Computed properties of TaAgGa2 (P4/mmm)

TaAgGa2 was modelled from TaCuGa2 (P4/mmm) by replacing Cu by Ag.

Method
r2SCAN: meta-GGA DFT (VASP), gave the structure
HSE06: hybrid DFT (VASP), relaxed for itself
PBEsol: plane-wave DFT (GPAW), relaxed for itself
PET-OMat-S: machine-learned potential, relaxed for itself

Computing times, on virtual CPUs of a shared Intel Xeon server
Method | k-points | One run
r2SCAN (VASP) | 9×9×10 | not given
r2SCAN (GPAW) | 9×9×10 | 2.8 min on 2 CPUs
PBEsol (GPAW) | 9×9×10 | 53 s on 2 CPUs
MS2 (VASP) | 9×9×10 | not given
TM (VASP) | 9×9×10 | not given
HSE06 (VASP) | 8×8×8 | not given
PET-OMat-S | n/a | under 1 s on 1 CPU
One run is the wall time to compute the 4-atom cell from scratch, at fixed geometry with those k-points, plus any analysis of its bands, orbitals and charges, which differs between methods. HSE06 (VASP) takes its exact exchange from every second k-point along each axis.

The Fermi velocity is from interpolated bands, which at times puts it 10 to 20% too low. HSE06 tends to make a metal's bands too wide and its moments too large, so a GGA is often nearer to measurement. The density of states is a broadened average over interpolated bands, and can be 20% or more from the value at the Fermi level itself.

Properties
Property | r2SCAN | HSE06 | PBEsol | PET-OMat-S
Formation energy (eV/atom) | −0.038 | −0.067 | −0.098 | −0.033
Volume per atom (Å³) | 16.09 | 16.15 | 15.89 | 16.53
Bulk modulus (GPa) | 145 | n/a | 151 | 126
Density of states at E_F (states/eV per atom) | 0.25 | 0.20 | 0.30 | n/a
Shear modulus (GPa) | 57 | n/a | 58 | 46
Debye temperature from elasticity (K) | 300 | n/a | 302 | 271
Highest phonon at Γ (cm⁻¹) | n/a | n/a | 214 | 197
Mean Fermi velocity (10⁵ m/s) | 7.0 | 8.3 | 6.2 | n/a

It has no band gap in r2SCAN. It has none in HSE06 either.

Stability
At 0 K, PBEsol finds no imaginary vibration at the zone centre.

Structure
data_TaAgGa2
_symmetry_space_group_name_H-M 'P4/mmm'
_symmetry_Int_Tables_number 123
_cell_length_a 4.127
_cell_length_b 4.127
_cell_length_c 3.778
_cell_angle_alpha 90
_cell_angle_beta 90
_cell_angle_gamma 90
loop_
_atom_site_label
_atom_site_fract_x
_atom_site_fract_y
_atom_site_fract_z
Ag1 0.5 0.5 0
Ga1 0 0.5 0.5
Ta1 0 0 0